Computed properties of Be2Co4GaGe (R-3m)

The starting structure is that of BeCo2Ga (Fm-3m), with half of the Ga replaced by Ge in one ordered arrangement.

PBEsol: plane-wave DFT (GPAW), gave the structure
PET-OMat-S: machine-learned potential, relaxed for itself

Computing times, on virtual CPUs of a shared server
Method | k-points | One run
PBEsol (GPAW) | 11×11×11 | 3.6 min on 6 CPUs
PET-OMat-S | n/a | under 1 s on 1 CPU
One run is the wall time to compute the 8-atom cell from scratch, at fixed geometry with those k-points, plus any analysis of its bands, orbitals and charges, which differs between methods.

The density of states is a broadened average over interpolated bands, and can be 20% or more from the value at the Fermi level itself. The properties listed below are for a state with no moment on Co.

Property | Method and value
Formation energy (eV/atom) | PBEsol gives −0.358, PET-OMat-S gives −0.316
Volume per atom (Å³) | PBEsol gives 10.15, PET-OMat-S gives 10.39
Bulk modulus (GPa) | PET-OMat-S gives 199
Density of states at E_F (states/eV per atom) | PBEsol gives 0.27

It has no band gap in PBEsol, and the states at the Fermi level are mainly Co d.

At 0 K, PET-OMat-S finds no imaginary vibration in a supercell of 64 atoms.

data_Be2Co4GaGe
_symmetry_space_group_name_H-M 'R-3m'
_symmetry_Int_Tables_number 166
_cell_length_a 3.857
_cell_length_b 3.857
_cell_length_c 18.902
_cell_angle_alpha 90
_cell_angle_beta 90
_cell_angle_gamma 120
loop_
_atom_site_label
_atom_site_fract_x
_atom_site_fract_y
_atom_site_fract_z
Be1 0 0 0.248
Co1 0 0 0.1235
Co2 0 0 0.3736
Ga1 0 0 0.5
Ge1 0 0 0